Relaxed structures: Ca2MgNi2

One point defect at a time was put into Ca2MgNi2: Mg vacancy; Ni vacancy. The perfect cell has 30 atoms. Its lattice was held, and the atoms relaxed.

Ca2MgNi2 (P4/mbm), relaxed in r2SCAN:
{"group": "P4/mbm", "cell": {"a": 7.111, "c": 4.185}, "sites": [["Ca", "4g", 0.1742, 0.6742, 0], ["Mg", "2b", 0, 0, 0.5], ["Ni", "4h", 0.1148, 0.3852, 0.5]]}

Ca2MgNi2 (P4/mbm), relaxed in PBEsol:
{"group": "P4/mbm", "cell": {"a": 7.05, "c": 4.125}, "sites": [["Ca", "4g", 0.1732, 0.6732, 0], ["Mg", "2b", 0, 0, 0.5], ["Ni", "4h", 0.1165, 0.3835, 0.5]]}

Ca2MgNi2 (P4/mbm), relaxed in r2SCAN+rVV10:
{"group": "P4/mbm", "cell": {"a": 7.081, "c": 4.167}, "sites": [["Ca", "4g", 0.1742, 0.6743, 0], ["Mg", "2b", 0, 0, 0.5], ["Ni", "4h", 0.1151, 0.3849, 0.5]]}

A neutral Mg vacancy in Ca2MgNi2 (P4/mbm), 30-atom cell, relaxed in r2SCAN:
{"group": "P4/m", "cell": {"a": 7.111, "c": 12.554}, "sites": [["Ca", "4k", 0.1764, 0.6715, 0.5], ["Ca", "8l", 0.1699, 0.6835, 0.1615], ["Mg", "1c", 0.5, 0.5, 0], ["Mg", "2g", 0, 0, 0.3394], ["Mg", "2h", 0.5, 0.5, 0.327], ["Ni", "4j", 0.1376, 0.419, 0], ["Ni", "8l", 0.1147, 0.3859, 0.3296]]}

A neutral Mg vacancy in Ca2MgNi2 (P4/mbm), 30-atom cell, relaxed in PBEsol:
{"group": "P4/m", "cell": {"a": 7.05, "c": 12.375}, "sites": [["Ca", "4k", 0.1757, 0.6701, 0.5], ["Ca", "8l", 0.1684, 0.6835, 0.1615], ["Mg", "1c", 0.5, 0.5, 0], ["Mg", "2g", 0, 0, 0.3398], ["Mg", "2h", 0.5, 0.5, 0.3261], ["Ni", "4j", 0.1379, 0.4157, 0], ["Ni", "8l", 0.1165, 0.3844, 0.3298]]}

A neutral Mg vacancy in Ca2MgNi2 (P4/mbm), 30-atom cell, relaxed in r2SCAN+rVV10:
{"group": "P4/m", "cell": {"a": 7.081, "c": 12.502}, "sites": [["Ca", "4k", 0.1767, 0.6713, 0.5], ["Ca", "8l", 0.1696, 0.6842, 0.1613], ["Mg", "1c", 0.5, 0.5, 0], ["Mg", "2g", 0, 0, 0.3397], ["Mg", "2h", 0.5, 0.5, 0.3265], ["Ni", "4j", 0.1376, 0.418, 0], ["Ni", "8l", 0.1151, 0.3857, 0.3296]]}

A neutral Ni vacancy in Ca2MgNi2 (P4/mbm), 30-atom cell, relaxed in r2SCAN:
{"group": "Amm2", "cell": {"a": 12.554, "b": 10.057, "c": 10.057}, "sites": [["Ca", "2b", 0.5, 0, 0.3256], ["Ca", "2b", 0.5, 0, 0.6747], ["Ca", "4c", 0.1671, 0, 0.6711], ["Ca", "4c", 0.168, 0, 0.3261], ["Ca", "4e", 0.5, 0.1741, 0.0008], ["Ca", "8f", 0.1669, 0.1755, 0.0006], ["Mg", "4d", 0, 0.2357, 0.2432], ["Mg", "8f", 0.332, 0.2494, 0.7504], ["Ni", "2a", 0, 0, 0.1255], ["Ni", "4c", 0.3296, 0, 0.8843], ["Ni", "4c", 0.3324, 0, 0.1137], ["Ni", "4d", 0, 0.1158, 0.5013], ["Ni", "8f", 0.3332, 0.1149, 0.5014]]}

A neutral Ni vacancy in Ca2MgNi2 (P4/mbm), 30-atom cell, relaxed in PBEsol:
{"group": "Amm2", "cell": {"a": 12.375, "b": 9.97, "c": 9.97}, "sites": [["Ca", "2b", 0.5, 0, 0.3266], ["Ca", "2b", 0.5, 0, 0.6737], ["Ca", "4c", 0.1673, 0, 0.6703], ["Ca", "4c", 0.1677, 0, 0.327], ["Ca", "4e", 0.5, 0.173, 0.0007], ["Ca", "8f", 0.1668, 0.1744, 0.0005], ["Mg", "4d", 0, 0.2369, 0.244], ["Mg", "8f", 0.3321, 0.2496, 0.7503], ["Ni", "2a", 0, 0, 0.1248], ["Ni", "4c", 0.3299, 0, 0.8828], ["Ni", "4c", 0.3323, 0, 0.1156], ["Ni", "4d", 0, 0.1174, 0.5012], ["Ni", "8f", 0.3331, 0.1166, 0.5012]]}

A neutral Ni vacancy in Ca2MgNi2 (P4/mbm), 30-atom cell, relaxed in r2SCAN+rVV10:
{"group": "Amm2", "cell": {"a": 12.502, "b": 10.015, "c": 10.015}, "sites": [["Ca", "2b", 0.5, 0, 0.3256], ["Ca", "2b", 0.5, 0, 0.6748], ["Ca", "4c", 0.1669, 0, 0.6715], ["Ca", "4c", 0.1679, 0, 0.3261], ["Ca", "4e", 0.5, 0.1742, 0.0008], ["Ca", "8f", 0.1666, 0.1754, 0.0004], ["Mg", "4d", 0, 0.2363, 0.2435], ["Mg", "8f", 0.332, 0.2494, 0.7504], ["Ni", "2a", 0, 0, 0.1248], ["Ni", "4c", 0.3298, 0, 0.884], ["Ni", "4c", 0.3324, 0, 0.1141], ["Ni", "4d", 0, 0.1161, 0.5011], ["Ni", "8f", 0.3331, 0.1152, 0.5015]]}
